Computed properties of Co3Ga2Al2 (R-3m)

The starting structure is a calculated one from the Alexandria database (agm005558602).

Structure relaxed by PBEsol in a DFT program. Also run on that structure: the hybrid HSE06. Relaxed separately: the machine-learned potential SevenNet-0 and r2SCAN.

Computing times, on virtual CPUs of a shared AMD EPYC server
Method | k-points | One run
PBEsol | 10×10×10 | 38 s on 1 CPU
r2SCAN | 10×10×10 | 34 s on 1 CPU
HSE06 | 10×10×10 | 42 s on 12 CPUs
HISS | 10×10×10 | 47 s on 12 CPUs
SevenNet-0 | n/a | under 1 s on 1 CPU
PBEsol+DMFT (w2dynamics) | 10×10×10 | not given
One run is the wall time to compute the 7-atom cell from scratch, at fixed geometry with those k-points, plus any analysis of its bands, orbitals and charges, which differs between methods. DMFT's k-points and times are for primitive cells, which can have fewer atoms, and one run covers its bands and all the iterations of its loop.

The properties listed below are for a state with no moment on Co. HSE06 tends to make a metal's bands too wide and its moments too large, so a GGA is often nearer to measurement. The density of states is a broadened average over interpolated bands, and can be 20% or more from the value at the Fermi level itself.

data_Co3Ga2Al2
_symmetry_space_group_name_H-M 'R-3m'
_symmetry_Int_Tables_number 166
_cell_length_a 3.993
_cell_length_b 3.993
_cell_length_c 19.202
_cell_angle_alpha 90
_cell_angle_beta 90
_cell_angle_gamma 120
loop_
_atom_site_label
_atom_site_fract_x
_atom_site_fract_y
_atom_site_fract_z
Al1 0 0 0.3793
Co1 0 0 0
Co2 0 0 0.2537
Ga1 0 0 0.1281

At 0 K, PBEsol finds no imaginary vibration at the zone centre.

Property | PBEsol | HSE06 | SevenNet-0 | r2SCAN
Formation energy (eV/atom) | −0.416 | n/a | −0.452 | −0.306
Volume per atom (Å³) | 12.63 | n/a | 13.02 | 12.68
Bulk modulus (GPa) | 161 | n/a | 152 | 162
Density of states at E_F (states/eV per atom) | 0.70 | 0.50 | n/a | 0.69
Shear modulus (GPa) | 76 | n/a | 47 | 76
Debye temperature from elasticity (K) | 471 | n/a | 375 | 472
Highest phonon at Γ (cm⁻¹) | 368 | n/a | 313 | 370

It has no band gap in PBEsol, and the states at the Fermi level are mainly Co d. It has none in HSE06 or HISS either. Dynamical mean-field theory (PBEsol+DMFT in w2dynamics; U = 7.3 eV and J = 0.88 eV on Co d) describes the paramagnet at 600 K. Such results depend on U and J. The paramagnet is a Fermi liquid. It has a mass enhancement of 1.4 and no large unscreened d moment.